Mo2RuPtSi2 (Pmc21)

This crystal was built from MoCoSi (Pnma) by replacing Co by Ru, then making a 1 + 1 superlattice of Ru and Pt (010) planes (on the ordered crystal's own axes).

Method
We optimised the atoms and lattice with plane-wave r2SCAN in our DFT code, keeping the symmetry. For comparison we relaxed it with the hybrid HSE06 (our DFT code), the machine-learned potential PET-MAD-S 1.6 and the hybrid HISS (our DFT code).

Computing times, on virtual CPUs of a shared AMD EPYC server
Method | k-points | One run
r2SCAN (our DFT code) | 8×5×5 | 1.9 min on 1 CPU
r2SCAN (VASP) | 8×5×5 | not given
r2SCAN+SOC (our DFT code) | 8×5×5 | 2 min on 2 CPUs
HSE06 (our DFT code) | 8×5×5 | 2.4 min on 6 CPUs
HISS (our DFT code) | 8×5×5 | 2.1 min on 6 CPUs
PET-MAD-S 1.6 | n/a | under 1 s on 1 CPU
One run is the wall time to compute the 12-atom cell from scratch, at fixed geometry with those k-points, plus any analysis of its bands, orbitals and charges, which differs between methods.

HSE06 tends to make a metal's bands too wide and its moments too large, so a GGA is often nearer to measurement. HISS tends to make a metal's bands too wide and its moments too large, so a GGA is often nearer to measurement. HISS is a doubly range-separated hybrid on PBE, with exact exchange only at middle range. The density of states is a broadened average over interpolated bands, and can be 20% or more from the value at the Fermi level itself.

Structure
The crystal is orthorhombic (Pmc21). Its primitive cell in POSCAR format:
Mo2RuPtSi2
1.0
0 0 -3.8585
0 -6.174 0
-7.1272 0 0
Si Pt Ru Mo
4 2 2 4
Direct
0.75 0.2448 0.6135
0.25 0.759 0.3718
0.25 0.259 0.1282
0.75 0.7448 0.8865
0.75 0.3521 0.9327
0.75 0.8521 0.5673
0.25 0.6408 0.0579
0.25 0.1408 0.4421
0.75 0.4742 0.3244
0.25 0.5291 0.6694
0.25 0.0291 0.8306
0.75 0.9742 0.1756

Properties
Property | Method and value
Formation energy (eV/atom) | r2SCAN gives −0.470, HSE06 gives −0.527, PET-MAD-S 1.6 gives −0.453
Volume per atom (Å³) | r2SCAN gives 14.15, HSE06 gives 13.96, PET-MAD-S 1.6 gives 14.10, HISS gives 13.82
Bulk modulus (GPa) | PET-MAD-S 1.6 gives 229
Density of states within 0.4 eV of E_F (states/eV per atom) | r2SCAN gives 0.70, HSE06 gives 0.50, HISS gives 0.33

It has no band gap in r2SCAN, and the states at the Fermi level are mainly Mo d. It has none in HSE06 or HISS either.

Stability
At 0 K, PET-MAD-S 1.6 finds no imaginary vibration in a supercell of 48 atoms.